Monoclinic Pd2Ag5 from first principles

The starting structure is a calculated one from the Alexandria database (agm005531326).

How was it computed?
VASP relaxed the cell in r2SCAN, with PBE PAW potentials (Pd, Ag), a 500 eV cutoff, Gaussian smearing of 0.1 eV. A copy was also relaxed with PBEsol (GPAW), the machine-learned potential PET-OMat-S and SOGGA (VASP).

Computing times, on virtual CPUs of a shared Intel Xeon server
Method | k-points | One run
r2SCAN (VASP) | 10×10×6 | not given
PBEsol (GPAW) | 10×10×6 | 4 min on 8 CPUs
SOGGA (VASP) | 10×10×6 | not given
PET-OMat-S | n/a | under 1 s on 1 CPU
One run is the wall time to compute the 7-atom cell from scratch, at fixed geometry with those k-points, plus any analysis of its bands, orbitals and charges, which differs between methods.

SOGGA is a GGA for solids, which keeps the gradient expansion to second order. The density of states is a broadened average over interpolated bands, and can be 20% or more from the value at the Fermi level itself.

What does the calculation predict?
Property | r2SCAN | PBEsol | PET-OMat-S | SOGGA
Formation energy (eV/atom) | −0.074 | −0.051 | −0.070 | −0.048
Volume per atom (Å³) | 16.54 | 15.96 | 16.96 | 15.71
Bulk modulus (GPa) | n/a | n/a | 107 | n/a
Density of states within 0.4 eV of E_F (states/eV per atom) | 0.27 | 0.29 | n/a | 0.29

It has no band gap in r2SCAN.

What is known of its stability?
At 0 K, PET-OMat-S finds no imaginary vibration in a supercell of 56 atoms.

Where are the atoms?
data_Pd2Ag5
_symmetry_space_group_name_H-M 'C2/m'
_symmetry_Int_Tables_number 12
_cell_length_a 9.026
_cell_length_b 4.06
_cell_length_c 6.386
_cell_angle_alpha 90
_cell_angle_beta 98.34
_cell_angle_gamma 90
loop_
_atom_site_label
_atom_site_fract_x
_atom_site_fract_y
_atom_site_fract_z
Pd1 0.429 0 0.287
Ag1 0 0 0
Ag2 0.1416 0 0.4299
Ag3 0.7141 0 0.143